Orthorhombic VRuSi from first principles

The starting structure is that of TiRuGe (Ima2), with Ti replaced by V, and Ge replaced by Si.

Method
VASP relaxed the atoms and the lattice in PBE, with PBE PAW potentials (Si, V_pv, Ru_pv), a 520 eV cutoff, Gaussian smearing of 0.1 eV and 6×6×6 k-points along the computed cell's own vectors. The spins are collinear and spin–orbit coupling is left out, so no moment has an orbital part. An atom's moment is the part within a sphere round it, so the atoms' moments needn't add up to the cell's. In a test, such moments on V to Ni lay typically 0.2 to 0.4 μB from measured ordered moments. In a test, a search of spin orders like the one below ended with antiparallel spins for three in four known antiferromagnets, and with parallel ones for seven in eight ferromagnets.

Computing times, on virtual CPUs of a shared server
Method | k-points | Work | Runs | Total CPU time
PBE (VASP) | 6×6×6 | 1 cell of 18 atoms, relaxed | 5 | 11 h
A total includes any relaxation, mostly from another method's geometry, and further runs for band edges, spin states, other properties or references, whose cells and meshes can differ.

A machine-learned potential finds that the relaxed structure, once disturbed, distorts and gains about 7 meV per atom or more. The PBE formation energy is against the pure elements, each relaxed by the same method, and has no fitted corrections. In a test on known compounds, such values lay typically 0.05 eV per atom from measured enthalpies, and over 0.18 in one case of ten. It doesn't show whether the crystal is stable against other compounds.

Results
Net spin moment of the 18-atom cell: PBE gives 4.08 μB
Formation energy: PBE gives −0.524 eV/atom
Volume: PBE gives 13.57 Å³ per atom

In PBE the state given has parallel spins, and no gap or one of under 0.1 eV. Its spins started with sizes of 2.5 μB on V. The crystal was first relaxed from a start with parallel spins, and two other patterns of signs were then tried at that geometry. The first state is the one given. The nearest other had antiparallel spins that cancel, and lay 11 meV per atom of V above it. An order that wasn't tried may lie lower. The relaxation kept the symmetry of the atoms and their starting spins. Any distortions of under 0.02 Å were then averaged out.

Structure
The crystal is orthorhombic, Ima2 (No. 46), with a = 6.914 Å, b = 11.056 Å, c = 6.389 Å. These and the sites are of the conventional cell, and the computed one has 18 atoms.

Element | Site | Position | Spin moment in PBE (μB)
Si | 4b | 1/4, 0.5362, 0.4936 | 0.00
Si | 8c | 0.0057, 0.3327, 0.0049 | −0.02
V | 4b | 1/4, 0.1916, 0.2072 | 0.16
V | 4b | 3/4, 0.2200, 0.2220 | 1.06
V | 4b | 1/4, 0.5047, 0.0878 | 0.38
Ru | 4a | 0, 0, 0.2572 | 0.15
Ru | 8c | 0.0416, 0.3723, 0.3757 | 0.08